Relaxed structures: BaMnCoP2

In BaMnCoP2, a fraction x of the Co atoms was replaced by Fe. Every composition used one cell of 10 atoms with 2 of these sites, and the atoms and the lattice relaxed.

BaMnCoP2 (started in I-4m2), relaxed in MS0 (VASP) (doubtful: a missing or small moment may come from starting with too little spin, or none):
{"group": "F222", "cell": {"a": 5.351, "b": 5.357, "c": 12.447}, "sites": [["Ba", "4a", 0, 0, 0], ["Co", "4d", 0.25, 0.25, 0.75], ["Mn", "4c", 0.25, 0.25, 0.25], ["P", "8g", 0, 0, 0.3402]]}

BaMnCoP2 (I-4m2), relaxed in r2SCAN+rVV10 (our DFT code) (doubtful: the cells may be in different spin or electronic states, so their differences needn't come from the stated change):
{"group": "I-4m2", "cell": {"a": 3.792, "c": 12.32}, "sites": [["Ba", "2a", 0, 0, 0], ["Co", "2c", 0, 0.5, 0.25], ["Mn", "2d", 0, 0.5, 0.75], ["P", "4e", 0, 0, 0.3397]]}

Ba2Mn2FeCoP4 (C222), relaxed in PBEsol (our DFT code):
{"group": "C222", "cell": {"a": 5.366, "b": 12.066, "c": 5.367}, "sites": [["Ba", "4k", 0.25, 0.25, 0.7507], ["Co", "2b", 0, 0.5, 0], ["Fe", "2d", 0, 0, 0.5], ["Mn", "2a", 0, 0, 0], ["Mn", "2c", 0, 0.5, 0.5], ["P", "8l", 0.2485, 0.0909, 0.2515]]}

Ba2Mn2FeCoP4 (C222), relaxed in MS0 (VASP) (doubtful: a missing or small moment may come from starting with too little spin, or none):
{"group": "C222", "cell": {"a": 5.343, "b": 12.574, "c": 5.34}, "sites": [["Ba", "4k", 0.25, 0.25, 0.7519], ["Co", "2b", 0, 0.5, 0], ["Fe", "2d", 0, 0, 0.5], ["Mn", "2a", 0, 0, 0], ["Mn", "2c", 0, 0.5, 0.5], ["P", "8l", 0.2494, 0.4089, 0.2492]]}

Ba2Mn2FeCoP4 (C222), relaxed in r2SCAN+rVV10 (our DFT code) (doubtful: the cells may be in different spin or electronic states, so their differences needn't come from the stated change):
{"group": "C222", "cell": {"a": 5.38, "b": 12.264, "c": 5.381}, "sites": [["Ba", "4k", 0.25, 0.25, 0.7492], ["Co", "2d", 0, 0, 0.5], ["Fe", "2b", 0, 0.5, 0], ["Mn", "2a", 0, 0, 0], ["Mn", "2c", 0, 0.5, 0.5], ["P", "8l", 0.2485, 0.4107, 0.2485]]}

BaMnFeP2 (I-4m2), spin-polarized, relaxed in r2SCAN (our DFT code) (doubtful):
{"group": "I-4m2", "cell": {"a": 3.969, "c": 12.799}, "sites": [["Ba", "2a", 0, 0, 0], ["Fe", "2c", 0, 0.5, 0.25], ["Mn", "2d", 0, 0.5, 0.75], ["P", "4e", 0, 0, 0.3499]]}

BaMnFeP2 (I-4m2), spin-polarized, relaxed in r2SCAN+rVV10 (our DFT code) (doubtful):
{"group": "I-4m2", "cell": {"a": 3.853, "c": 12.873}, "sites": [["Ba", "2a", 0, 0, 0], ["Fe", "2d", 0, 0.5, 0.75], ["Mn", "2c", 0, 0.5, 0.25], ["P", "4e", 0, 0, 0.3512]]}

BaMnFeP2 (started in I-4m2), spin-polarized, relaxed in HSE06 (our DFT code) (doubtful):
{"group": "F222", "cell": {"a": 5.774, "b": 5.776, "c": 12.547}, "sites": [["Ba", "4a", 0, 0, 0], ["Fe", "4d", 0.25, 0.25, 0.75], ["Mn", "4c", 0.25, 0.25, 0.25], ["P", "8g", 0, 0, 0.3558]]}
